HfW2NbO8 (P2/m)

HfW2NbO8 was derived from HfW2TiO8 (P2/m; itself made from TiO2 by substitution) by replacing Ti by Nb.

How was it computed?
The DFT code relaxed the cell in PBEsol, with the DFT code's soft PAW datasets, plane waves to 420 eV, Gaussian smearing of 0.1 eV.

Computing times, on virtual CPUs of a shared Intel Xeon (Granite Rapids) server
Method | k-points | One run
PBEsol | 7×11×3 | 1.9 min on 1 CPU
One run is the wall time to compute the 12-atom cell from scratch, at fixed geometry with those k-points, plus any analysis of its bands, orbitals and charges, which differs between methods.

The density of states is a broadened average over interpolated bands, and can be 20% or more from the value at the Fermi level itself.

What does the calculation predict?
Method | Formation energy (eV/atom) | Volume per atom (Å³) | Density of states within 0.4 eV of E_F (states/eV per atom)
PBEsol | −2.389 | 11.60 | 0.45

It has no band gap in PBEsol. The machine-learned potential MACE-MPA-0 has no result, as it relaxes the crystal to another structure.

Where are the atoms?
The crystal is monoclinic (P2/m). Its primitive cell in fractional coordinates:
a, b, c = 4.92, 2.879, 9.833 Å; α, β, γ = 90°, 89.11°, 90°
O 0.309 0.5 0.6452
O 0.7971 0 0.6071
O 0.2269 0 0.8924
O 0.7188 0.5 0.8504
O 0.2812 0.5 0.1496
O 0.7731 0 0.1076
O 0.2029 0 0.3929
O 0.691 0.5 0.3548
Nb 0 0.5 0
Hf 0 0.5 0.5
W 0.501 0 0.7533
W 0.499 0 0.2467